Computed properties of FePt2Zn (P4/mmm)

The starting structure is a calculated one from the Alexandria database (agm003192216).

How was it computed?
We optimised the atoms and lattice with plane-wave PBEsol in our DFT code, keeping the symmetry. We then ran the hybrid HSE06 (our DFT code) on the result. For comparison we relaxed it with the machine-learned potential SevenNet-0.

Computing times, on virtual CPUs of a shared AMD EPYC server
Method | k-points | One run
PBEsol (our DFT code) | 13×13×5 | 30 s on 1 CPU
r2SCAN (our DFT code) | 13×13×5 | 27 s on 1 CPU
mBEEF (VASP) | 13×13×5 | not given
HSE06 (our DFT code) | 12×12×5 | 42 s on 8 CPUs
SevenNet-0 | n/a | under 1 s on 1 CPU
PBEsol+DMFT (w2dynamics) | 12×12×6 | not given
One run is the wall time to compute the 4-atom cell from scratch, at fixed geometry with those k-points, plus any analysis of its bands, orbitals and charges, which differs between methods. DMFT's k-points and times are for primitive cells, which can have fewer atoms, and one run covers its bands and all the iterations of its loop.

HSE06 tends to make a metal's bands too wide and its moments too large, so a GGA is often nearer to measurement. The density of states is a broadened average over interpolated bands, and can be 20% or more from the value at the Fermi level itself. Bulk FePt2Zn was computed with parallel spins. At its relaxed geometry under PBEsol, the lower of two antiparallel starts ends about 40 meV per magnetic atom higher, and no other order was tried.

Where are the atoms?
data_FePt2Zn
_symmetry_space_group_name_H-M 'P4/mmm'
_symmetry_Int_Tables_number 123
_cell_length_a 2.766
_cell_length_b 2.766
_cell_length_c 7.165
_cell_angle_alpha 90
_cell_angle_beta 90
_cell_angle_gamma 90
loop_
_atom_site_label
_atom_site_fract_x
_atom_site_fract_y
_atom_site_fract_z
Fe1 0 0 0
Zn1 0 0 0.5
Pt1 0.5 0.5 0.2469

What is known of its stability?
At 0 K, PBEsol finds no imaginary vibration at the zone centre, though SevenNet-0 finds almost no stiffness against one strain.

What does the calculation predict?
Property | PBEsol | HSE06 | SevenNet-0
Formation energy (eV/atom) | −0.382 | n/a | −0.268
Spin moment per atom (μB) | 0.85 | 0.95 | n/a
Volume per atom (Å³) | 13.70 | n/a | 14.49
Bulk modulus (GPa) | 216 | n/a | n/a
Density of states at E_F (states/eV per atom) | 0.47 | 0.28 | n/a

It has no band gap in PBEsol, and the states at the Fermi level are mainly Fe d and Pt d. It has none in HSE06 either. Dynamical mean-field theory (PBEsol+DMFT in w2dynamics; U = 6.6 eV and J = 0.82 eV on Fe d) describes the paramagnet at 600 K. Such results depend on U and J. The paramagnet is a bad metal, in which d electrons of Fe scatter too strongly to form quasiparticles, so it has no mass enhancement. It has unscreened d moments of up to 2.7 μB.